Tetragonal SnCd7S2Se6 from first principles

SnCd7S2Se6 was built from SnGe7S2Se6 (Pm; itself made from GeSe by substitution) by replacing Ge by Cd.

We optimised the atoms and lattice with plane-wave rev-vdW-DF2 in VASP, keeping the symmetry. We then ran rSCAN (VASP) on the result.

Computing times, on virtual CPUs of a shared Intel Xeon server
Method | k-points | One run
rev-vdW-DF2 (VASP) | 7×8×2 | 4.5 min on 16 CPUs
rSCAN (VASP) | 7×8×2 | 30 min on 8 CPUs
One run is the wall time to compute the 16-atom cell from scratch, at fixed geometry with those k-points, plus any analysis of its bands, orbitals and charges, which differs between methods.

An atom moved by 1.1 Å as the cell relaxed, so its bonds may not be those that it was built with. The formation energy's elemental references include the S8 molecule. The density of states is a broadened average over interpolated bands, and can be 20% or more from the value at the Fermi level itself.

Tetragonal, P4mm (No. 99), with a = 4.016 Å, c = 22.765 Å
S 1a (0, 0, 0.9371), 1b (1/2, 1/2, 0.5638)
Cd 1a (0, 0, 0.0573), 1b (1/2, 1/2, 0.4371), 1b (1/2, 1/2, 0.1857), 1a (0, 0, 0.3088), 1b (1/2, 1/2, 0.9376), 1b (1/2, 1/2, 0.6891), 1a (0, 0, 0.8195)
Se 1a (0, 0, 0.4364), 1b (1/2, 1/2, 0.0598), 1b (1/2, 1/2, 0.3131), 1a (0, 0, 0.1854), 1b (1/2, 1/2, 0.8139), 1a (0, 0, 0.6916)
Sn 1a (0, 0, 0.5638)

Property | rev-vdW-DF2 | rSCAN
Formation energy (eV/atom) | −0.515 | n/a
Volume per atom (Å³) | 22.95 | n/a
Density of states within 0.4 eV of E_F (states/eV per atom) | 0.15 | 0.10

It has no band gap in rev-vdW-DF2.